Relaxed structures: TaFeSb

In TaFeSb, a fraction x of the Sb atoms was replaced by Bi. Every composition used one cell of 12 atoms with 4 of these sites, and the atoms and the lattice relaxed.

TaFeSb (F-43m), relaxed in rSCAN (VASP):
{"group": "F-43m", "cell": {"a": 5.912}, "sites": [["Fe", "4c", 0.25, 0.25, 0.25], ["Sb", "4b", 0, 0, 0.5], ["Ta", "4a", 0, 0, 0]]}

Ta4Fe4BiSb3 (P-43m), relaxed in PBEsol (VASP):
{"group": "P-43m", "cell": {"a": 5.917}, "sites": [["Bi", "1b", 0.5, 0.5, 0.5], ["Fe", "4e", 0.2474, 0.2474, 0.2474], ["Sb", "3d", 0, 0, 0.5], ["Ta", "1a", 0, 0, 0], ["Ta", "3c", 0, 0.5, 0.5]]}

Ta4Fe4BiSb3 (P-43m), relaxed in rSCAN (VASP):
{"group": "P-43m", "cell": {"a": 5.943}, "sites": [["Bi", "1b", 0.5, 0.5, 0.5], ["Fe", "4e", 0.2473, 0.2473, 0.2473], ["Sb", "3d", 0, 0, 0.5], ["Ta", "1a", 0, 0, 0], ["Ta", "3c", 0, 0.5, 0.5]]}

Ta2Fe2BiSb (P-4m2), relaxed in r2SCAN (VASP):
{"group": "P-4m2", "cell": {"a": 4.227, "c": 5.98}, "sites": [["Bi", "1d", 0, 0, 0.5], ["Fe", "2g", 0, 0.5, 0.7555], ["Sb", "1b", 0.5, 0.5, 0], ["Ta", "1a", 0, 0, 0], ["Ta", "1c", 0.5, 0.5, 0.5]]}

Ta2Fe2BiSb (P-4m2), relaxed in PBEsol (VASP):
{"group": "P-4m2", "cell": {"a": 4.205, "c": 5.949}, "sites": [["Bi", "1d", 0, 0, 0.5], ["Fe", "2g", 0, 0.5, 0.7554], ["Sb", "1b", 0.5, 0.5, 0], ["Ta", "1a", 0, 0, 0], ["Ta", "1c", 0.5, 0.5, 0.5]]}

Ta2Fe2BiSb (P-4m2), relaxed in rSCAN (VASP):
{"group": "P-4m2", "cell": {"a": 4.224, "c": 5.976}, "sites": [["Bi", "1d", 0, 0, 0.5], ["Fe", "2g", 0, 0.5, 0.7556], ["Sb", "1b", 0.5, 0.5, 0], ["Ta", "1a", 0, 0, 0], ["Ta", "1c", 0.5, 0.5, 0.5]]}

Ta4Fe4Bi3Sb (P-43m), relaxed in PBEsol (VASP):
{"group": "P-43m", "cell": {"a": 5.977}, "sites": [["Bi", "3c", 0, 0.5, 0.5], ["Fe", "4e", 0.2472, 0.2472, 0.7528], ["Sb", "1a", 0, 0, 0], ["Ta", "1b", 0.5, 0.5, 0.5], ["Ta", "3d", 0, 0, 0.5]]}

Ta4Fe4Bi3Sb (P-43m), relaxed in rSCAN (VASP):
{"group": "P-43m", "cell": {"a": 6.006}, "sites": [["Bi", "3c", 0, 0.5, 0.5], ["Fe", "4e", 0.2471, 0.2471, 0.7529], ["Sb", "1a", 0, 0, 0], ["Ta", "1b", 0.5, 0.5, 0.5], ["Ta", "3d", 0, 0, 0.5]]}

TaFeBi (F-43m), relaxed in r2SCAN (VASP):
{"group": "F-43m", "cell": {"a": 6.041}, "sites": [["Bi", "4b", 0, 0, 0.5], ["Fe", "4c", 0.25, 0.25, 0.25], ["Ta", "4a", 0, 0, 0]]}

TaFeBi (F-43m), relaxed in PBEsol (VASP):
{"group": "F-43m", "cell": {"a": 6.007}, "sites": [["Bi", "4b", 0, 0, 0.5], ["Fe", "4c", 0.25, 0.25, 0.25], ["Ta", "4a", 0, 0, 0]]}

TaFeBi (F-43m), relaxed in rSCAN (VASP):
{"group": "F-43m", "cell": {"a": 6.038}, "sites": [["Bi", "4b", 0, 0, 0.5], ["Fe", "4c", 0.25, 0.25, 0.25], ["Ta", "4a", 0, 0, 0]]}
